Relaxed structures: Ga

Films of Ga with (010) faces were cut to different thicknesses. Each has the bulk's composition, and bare surfaces. The in-plane lattice was held at the bulk's, and all atoms relaxed.

The (010) surface of Ga (Cmce), 3.8 Å film, relaxed in PBEsol (GPAW):
4
Lattice="4.5118 0 0 0 4.498 0 0 0 14.4401" pbc="T T F"
Ga 0.415 0 6.507
Ga 1.841 2.249 6.507
Ga 2.671 0 7.933
Ga 4.097 2.249 7.933
